Relaxed structures: CdIn2GeSbAs3

A uniaxial stress strained CdIn2GeSbAs3 along [010]. Positive strain is tensile. Indices refer to the conventional cell of the ordered crystal (Cm). On the tetragonal axes of the simpler crystal in which Sb and As aren't told apart, [010] is of the type <110>. The atoms and the rest of the lattice relaxed, so that the only stress is the imposed one.

CdIn2GeSbAs3 (Cm), relaxed in r2SCAN (our DFT code):
{"group": "Cm", "cell": {"a": 8.711, "b": 8.717, "c": 7.369, "beta": 125.64}, "sites": [["As", "2a", 0.1187, 0.5, 0.7624], ["As", "4b", 0.1204, 0.2657, 0.2383], ["Cd", "2a", 0.4929, 0.5, 0.0099], ["Ge", "2a", 0.0146, 0.5, 0.0076], ["In", "4b", 0.4948, 0.2388, 0.491], ["Sb", "2a", 0.1434, 0, 0.7615]]}

CdIn2GeSbAs3 (Cm), relaxed in LDA (GPAW):
{"group": "Cm", "cell": {"a": 8.557, "b": 8.552, "c": 7.269, "beta": 125.54}, "sites": [["As", "2a", 0.3782, 0, 0.2375], ["As", "4b", 0.38, 0.2372, 0.7615], ["Cd", "2a", 0.0062, 0, 0.9899], ["Ge", "2a", 0.486, 0, 0.9932], ["In", "4b", 0.0053, 0.2611, 0.5088], ["Sb", "2a", 0.359, 0.5, 0.2386]]}

CdIn2GeSbAs3 (Cm), relaxed in B3LYP+SOC (our DFT code):
{"group": "Cm", "cell": {"a": 8.849, "b": 8.84, "c": 7.51, "beta": 125.47}, "sites": [["As", "2a", 0.3816, 0, 0.2384], ["As", "4b", 0.379, 0.2347, 0.7605], ["Cd", "2a", 0.0074, 0, 0.9918], ["Ge", "2a", 0.4862, 0, 0.9928], ["In", "4b", 0.005, 0.2604, 0.5085], ["Sb", "2a", 0.3568, 0.5, 0.239]]}

CdIn2GeSbAs3 (Cm), -1.5% uniaxial strain along [010], relaxed in r2SCAN (our DFT code):
{"group": "Cm", "cell": {"a": 8.714, "b": 8.586, "c": 7.409, "beta": 125.39}, "sites": [["As", "2a", 0.3808, 0, 0.2368], ["As", "4b", 0.3788, 0.2347, 0.7605], ["Cd", "2a", 0.0082, 0, 0.9912], ["Ge", "2a", 0.486, 0, 0.9937], ["In", "4b", 0.0058, 0.261, 0.5103], ["Sb", "2a", 0.3558, 0.5, 0.2366]]}

CdIn2GeSbAs3 (Cm), -1.5% uniaxial strain along [010], relaxed in PBEsol (our DFT code):
{"group": "Cm", "cell": {"a": 8.67, "b": 8.532, "c": 7.388, "beta": 125.31}, "sites": [["As", "2a", 0.3787, 0, 0.2364], ["As", "4b", 0.379, 0.2363, 0.7606], ["Cd", "2a", 0.008, 0, 0.9908], ["Ge", "2a", 0.4863, 0, 0.9943], ["In", "4b", 0.006, 0.2611, 0.5106], ["Sb", "2a", 0.357, 0.5, 0.2361]]}

CdIn2GeSbAs3 (Cm), -1.5% uniaxial strain along [010], relaxed in B3LYP+SOC (our DFT code):
{"group": "Cm", "cell": {"a": 8.855, "b": 8.709, "c": 7.541, "beta": 125.33}, "sites": [["As", "2a", 0.3812, 0, 0.2377], ["As", "4b", 0.3788, 0.2352, 0.7596], ["Cd", "2a", 0.008, 0, 0.993], ["Ge", "2a", 0.4862, 0, 0.9934], ["In", "4b", 0.0056, 0.2604, 0.5094], ["Sb", "2a", 0.356, 0.5, 0.2377]]}

CdIn2GeSbAs3 (Cm), -0.75% uniaxial strain along [010], relaxed in r2SCAN (our DFT code):
{"group": "Cm", "cell": {"a": 8.711, "b": 8.652, "c": 7.389, "beta": 125.52}, "sites": [["As", "2a", 0.3811, 0, 0.2372], ["As", "4b", 0.3793, 0.2345, 0.7611], ["Cd", "2a", 0.0077, 0, 0.9908], ["Ge", "2a", 0.4856, 0, 0.993], ["In", "4b", 0.0054, 0.2611, 0.5096], ["Sb", "2a", 0.3562, 0.5, 0.2376]]}

CdIn2GeSbAs3 (Cm), -0.75% uniaxial strain along [010], relaxed in PBEsol (our DFT code):
{"group": "Cm", "cell": {"a": 8.669, "b": 8.597, "c": 7.367, "beta": 125.45}, "sites": [["As", "2a", 0.379, 0, 0.2368], ["As", "4b", 0.3795, 0.2362, 0.7613], ["Cd", "2a", 0.0074, 0, 0.9902], ["Ge", "2a", 0.4859, 0, 0.9936], ["In", "4b", 0.0056, 0.2612, 0.5098], ["Sb", "2a", 0.3575, 0.5, 0.2372]]}

CdIn2GeSbAs3 (Cm), -0.75% uniaxial strain along [010], relaxed in B3LYP+SOC (our DFT code):
{"group": "Cm", "cell": {"a": 8.852, "b": 8.775, "c": 7.527, "beta": 125.39}, "sites": [["As", "2a", 0.3813, 0, 0.238], ["As", "4b", 0.3788, 0.2349, 0.76], ["Cd", "2a", 0.0077, 0, 0.9922], ["Ge", "2a", 0.4864, 0, 0.9933], ["In", "4b", 0.0053, 0.2604, 0.5091], ["Sb", "2a", 0.3564, 0.5, 0.2383]]}

CdIn2GeSbAs3 (Cm), +0.75% uniaxial strain along [010], relaxed in r2SCAN (our DFT code):
{"group": "Cm", "cell": {"a": 8.711, "b": 8.782, "c": 7.348, "beta": 125.76}, "sites": [["As", "2a", 0.1185, 0.5, 0.762], ["As", "4b", 0.12, 0.266, 0.2377], ["Cd", "2a", 0.4934, 0.5, 0.0105], ["Ge", "2a", 0.0148, 0.5, 0.0081], ["In", "4b", 0.4951, 0.2387, 0.4917], ["Sb", "2a", 0.1431, 0, 0.7606]]}

CdIn2GeSbAs3 (Cm), +0.75% uniaxial strain along [010], relaxed in PBEsol (our DFT code):
{"group": "Cm", "cell": {"a": 8.666, "b": 8.727, "c": 7.325, "beta": 125.7}, "sites": [["As", "2a", 0.3794, 0, 0.2376], ["As", "4b", 0.3803, 0.2358, 0.7625], ["Cd", "2a", 0.0062, 0, 0.9889], ["Ge", "2a", 0.4854, 0, 0.9923], ["In", "4b", 0.0051, 0.2614, 0.5085], ["Sb", "2a", 0.3582, 0.5, 0.2391]]}

CdIn2GeSbAs3 (Cm), +0.75% uniaxial strain along [010], relaxed in B3LYP+SOC (our DFT code):
{"group": "Cm", "cell": {"a": 8.845, "b": 8.908, "c": 7.491, "beta": 125.56}, "sites": [["As", "2a", 0.1179, 0.5, 0.7611], ["As", "4b", 0.1207, 0.2655, 0.2389], ["Cd", "2a", 0.4928, 0.5, 0.0084], ["Ge", "2a", 0.0142, 0.5, 0.0082], ["In", "4b", 0.4954, 0.2395, 0.4923], ["Sb", "2a", 0.1429, 0, 0.7601]]}

CdIn2GeSbAs3 (Cm), +1.5% uniaxial strain along [010], relaxed in r2SCAN (our DFT code):
{"group": "Cm", "cell": {"a": 8.71, "b": 8.848, "c": 7.327, "beta": 125.88}, "sites": [["As", "2a", 0.1183, 0.5, 0.7616], ["As", "4b", 0.1197, 0.2662, 0.2372], ["Cd", "2a", 0.4938, 0.5, 0.0109], ["Ge", "2a", 0.0151, 0.5, 0.0088], ["In", "4b", 0.4953, 0.2387, 0.4923], ["Sb", "2a", 0.1428, 0, 0.7597]]}

CdIn2GeSbAs3 (Cm), +1.5% uniaxial strain along [010], relaxed in PBEsol (our DFT code):
{"group": "Cm", "cell": {"a": 8.665, "b": 8.792, "c": 7.303, "beta": 125.82}, "sites": [["As", "2a", 0.1204, 0.5, 0.762], ["As", "4b", 0.1193, 0.2644, 0.2368], ["Cd", "2a", 0.4943, 0.5, 0.0116], ["Ge", "2a", 0.0149, 0.5, 0.0084], ["In", "4b", 0.4951, 0.2386, 0.4922], ["Sb", "2a", 0.1414, 0, 0.76]]}

CdIn2GeSbAs3 (Cm), +1.5% uniaxial strain along [010], relaxed in LDA (GPAW):
{"group": "Cm", "cell": {"a": 8.555, "b": 8.68, "c": 7.227, "beta": 125.79}, "sites": [["As", "2a", 0.3786, 0, 0.2383], ["As", "4b", 0.3807, 0.2369, 0.7628], ["Cd", "2a", 0.0052, 0, 0.9887], ["Ge", "2a", 0.4855, 0, 0.992], ["In", "4b", 0.0048, 0.2612, 0.5075], ["Sb", "2a", 0.3597, 0.5, 0.2404]]}

CdIn2GeSbAs3 (Cm), +1.5% uniaxial strain along [010], relaxed in B3LYP+SOC (our DFT code):
{"group": "Cm", "cell": {"a": 8.843, "b": 8.974, "c": 7.473, "beta": 125.66}, "sites": [["As", "2a", 0.1176, 0.5, 0.7607], ["As", "4b", 0.1204, 0.2657, 0.2384], ["Cd", "2a", 0.4929, 0.5, 0.0085], ["Ge", "2a", 0.0145, 0.5, 0.009], ["In", "4b", 0.4957, 0.2395, 0.4929], ["Sb", "2a", 0.1426, 0, 0.7593]]}

CdIn2GeSbAs3 (Cm), +1.5% uniaxial strain along [010], other dimensions held, relaxed in r2SCAN (our DFT code):
{"group": "Cm", "cell": {"a": 8.711, "b": 8.848, "c": 7.369, "beta": 125.64}, "sites": [["As", "2a", 0.1182, 0.5, 0.7615], ["As", "4b", 0.1198, 0.2661, 0.2373], ["Cd", "2a", 0.4936, 0.5, 0.0107], ["Ge", "2a", 0.0151, 0.5, 0.0087], ["In", "4b", 0.4954, 0.2387, 0.4923], ["Sb", "2a", 0.1427, 0, 0.7597]]}

CdIn2GeSbAs3 (Cm), +1.5% uniaxial strain along [010], other dimensions held, relaxed in PBEsol (our DFT code):
{"group": "Cm", "cell": {"a": 8.668, "b": 8.792, "c": 7.346, "beta": 125.58}, "sites": [["As", "2a", 0.1203, 0.5, 0.7619], ["As", "4b", 0.1194, 0.2644, 0.237], ["Cd", "2a", 0.4941, 0.5, 0.0113], ["Ge", "2a", 0.0149, 0.5, 0.0082], ["In", "4b", 0.4952, 0.2386, 0.4922], ["Sb", "2a", 0.1414, 0, 0.76]]}

CdIn2GeSbAs3 (Cm), +1.5% uniaxial strain along [010], other dimensions held, relaxed in B3LYP+SOC (our DFT code):
{"group": "Cm", "cell": {"a": 8.85, "b": 8.974, "c": 7.511, "beta": 125.47}, "sites": [["As", "2a", 0.3824, 0, 0.2393], ["As", "4b", 0.3795, 0.2344, 0.7615], ["Cd", "2a", 0.0072, 0, 0.9918], ["Ge", "2a", 0.4855, 0, 0.9911], ["In", "4b", 0.0043, 0.2605, 0.5071], ["Sb", "2a", 0.3573, 0.5, 0.2406]]}
